ZrMoN2 (C2/m)

The starting structure is that of MoN (P6_3/mmc), with 1/2 of the Mo replaced by Zr in one ordered arrangement.

Method
VASP relaxed the cell in PBEsol, with PBE PAW potentials (N, Zr_sv, Mo_sv), a 520 eV cutoff, Gaussian smearing of 0.1 eV. A copy was also relaxed with the machine-learned potential PET-MAD-S 1.6.

Computing times, on virtual CPUs of a shared server
Method | k-points | One run
PBEsol (VASP) | 10×5×10 | 3.7 min on 6 CPUs
r2SCAN (VASP) | 10×5×10 | 4 min on 12 CPUs
PET-MAD-S 1.6 | n/a | 1.2 s on 1 CPU
One run is the wall time to compute the 12-atom cell from scratch, at fixed geometry with those k-points, plus any analysis of its bands, orbitals and charges, which differs between methods.

The density of states is a broadened average over interpolated bands, and can be 20% or more from the value at the Fermi level itself. The k-mesh alone can make changes of about 3% in the density of states, so its trend here is hardly resolved. A review of the runs doubts the density of states, as the average over energy may be far from the value at the Fermi level itself, and can even change the other way.

Structure
The crystal is monoclinic (C2/m). Its primitive cell in POSCAR format:
ZrMoN2
1.0
0.5885 -2.9646 0
0.0284 0.0056 5.735
-7.7643 -0.0007 0.002
N Zr Mo
6 3 3
Direct
0.9475 0.2439 0.8949
0.3844 0.7633 0.7688
0.6156 0.2367 0.2312
0.0525 0.7561 0.1051
0.2794 0.2485 0.5589
0.7206 0.7515 0.4411
0.8431 0.5022 0.6862
0.5 0 0
0.1569 0.4978 0.3138
0.8235 0.0012 0.6471
0.5 0.5 0
0.1765 0.9988 0.3529

Properties
Property | PBEsol | PET-MAD-S 1.6
Formation energy (eV/atom) | −1.103 | −1.105
Volume per atom (Å³) | 11.00 | 11.35
Bulk modulus (GPa) | n/a | 247
Density of states within 0.4 eV of E_F (states/eV per atom) | 0.40 | n/a

It has no band gap in PBEsol, and the states at the Fermi level are mainly Mo d and Zr d.

Stability
At 0 K, PET-MAD-S 1.6 finds it unstable, with imaginary vibration in a supercell of 24 atoms (down to 127i cm⁻¹).